Relaxed structures: LiH2N

In LiH2N, every Li atom was replaced by Na, Cu or Ag. Each began in the structure of LiH2N, and the atoms and the lattice relaxed within its symmetry.

LiH2N (P-421m), relaxed in r2SCAN+D3(BJ) (our DFT code) (doubtful):
{"group": "P-42_1m", "cell": {"a": 3.566, "c": 4.552}, "sites": [["H", "4e", 0.1543, 0.6543, 0.3739], ["Li", "2a", 0, 0, 0], ["N", "2c", 0, 0.5, 0.228]]}

LiH2N (P-421m), relaxed in rVV10 (our DFT code):
{"group": "P-42_1m", "cell": {"a": 3.609, "c": 4.661}, "sites": [["H", "4e", 0.1538, 0.6538, 0.3692], ["Li", "2a", 0, 0, 0], ["N", "2c", 0, 0.5, 0.2252]]}

LiH2N (P-421m), relaxed in LDA (Quantum ESPRESSO):
{"group": "P-42_1m", "cell": {"a": 3.532, "c": 4.256}, "sites": [["H", "4e", 0.1593, 0.6593, 0.4024], ["Li", "2a", 0, 0, 0], ["N", "2c", 0, 0.5, 0.243]]}

LiH2N (P-421m), relaxed in HSE06+D3(BJ) (VASP):
{"group": "P-42_1m", "cell": {"a": 3.544, "c": 4.406}, "sites": [["H", "4e", 0.1555, 0.6555, 0.3842], ["Li", "2a", 0, 0, 0], ["N", "2c", 0, 0.5, 0.2343]]}

NaH2N (P-421m), relaxed in r2SCAN+D3(BJ) (our DFT code):
{"group": "P-42_1m", "cell": {"a": 4.322, "c": 3.973}, "sites": [["H", "4e", 0.1291, 0.6291, 0.4464], ["N", "2c", 0, 0.5, 0.2816], ["Na", "2a", 0, 0, 0]]}

NaH2N (P-421m), relaxed in rVV10 (our DFT code):
{"group": "P-42_1m", "cell": {"a": 4.359, "c": 4.108}, "sites": [["H", "4e", 0.1292, 0.6292, 0.4399], ["N", "2c", 0, 0.5, 0.279], ["Na", "2a", 0, 0, 0]]}

NaH2N (P-421m), relaxed in HSE06+D3(BJ) (VASP):
{"group": "P-42_1m", "cell": {"a": 4.275, "c": 3.951}, "sites": [["H", "4e", 0.131, 0.631, 0.452], ["N", "2c", 0, 0.5, 0.288], ["Na", "2a", 0, 0, 0]]}

NaH2N (P-421m), relaxed in LDA (SIESTA):
{"group": "P-42_1m", "cell": {"a": 4.191, "c": 3.897}, "sites": [["H", "4e", 0.139, 0.639, 0.4719], ["N", "2c", 0, 0.5, 0.3017], ["Na", "2a", 0, 0, 0]]}

CuH2N (P-421m), unstable to distortion according to a learned potential, relaxed in r2SCAN+D3(BJ) (our DFT code) (doubtful):
{"group": "P-42_1m", "cell": {"a": 3.497, "c": 4.867}, "sites": [["Cu", "2a", 0, 0, 0], ["H", "4e", 0.1604, 0.6604, 0.4075], ["N", "2c", 0, 0.5, 0.2751]]}

CuH2N (P-421m), unstable to distortion according to a learned potential, relaxed in rVV10 (our DFT code):
{"group": "P-42_1m", "cell": {"a": 3.564, "c": 5.071}, "sites": [["Cu", "2a", 0, 0, 0], ["H", "4e", 0.1598, 0.6598, 0.4026], ["N", "2c", 0, 0.5, 0.2759]]}

CuH2N (P-421m), unstable to distortion according to a learned potential, relaxed in HSE06+D3(BJ) (VASP) (doubtful: it relaxed to a cell whose proportions differ from the given one's by over 8%):
{"group": "P-42_1m", "cell": {"a": 3.569, "c": 4.491}, "sites": [["Cu", "2a", 0, 0, 0], ["H", "4e", 0.1563, 0.6563, 0.4284], ["N", "2c", 0, 0.5, 0.2838]]}

CuH2N (P-421m), unstable to distortion according to a learned potential, relaxed in LDA (SIESTA) (doubtful: it relaxed to a cell whose proportions differ from the given one's by over 8%):
{"group": "P-42_1m", "cell": {"a": 3.493, "c": 4.325}, "sites": [["Cu", "2a", 0, 0, 0], ["H", "4e", 0.1646, 0.6646, 0.4563], ["N", "2c", 0, 0.5, 0.2975]]}

AgH2N (P-421m), unstable to distortion according to a learned potential, relaxed in rVV10 (our DFT code):
{"group": "P-42_1m", "cell": {"a": 4.071, "c": 4.695}, "sites": [["Ag", "2a", 0, 0, 0], ["H", "4e", 0.1414, 0.6414, 0.4567], ["N", "2c", 0, 0.5, 0.3214]]}

AgH2N (P-421m), unstable to distortion according to a learned potential, relaxed in LDA (Quantum ESPRESSO):
{"group": "P-42_1m", "cell": {"a": 3.87, "c": 4.493}, "sites": [["Ag", "2a", 0, 0, 0], ["H", "4e", 0.1515, 0.6515, 0.4725], ["N", "2c", 0, 0.5, 0.3294]]}

AgH2N (P-421m), unstable to distortion according to a learned potential, relaxed in HSE06+D3(BJ) (VASP):
{"group": "P-42_1m", "cell": {"a": 4.032, "c": 4.378}, "sites": [["Ag", "2a", 0, 0, 0], ["H", "4e", 0.1407, 0.6407, 0.4654], ["N", "2c", 0, 0.5, 0.3208]]}
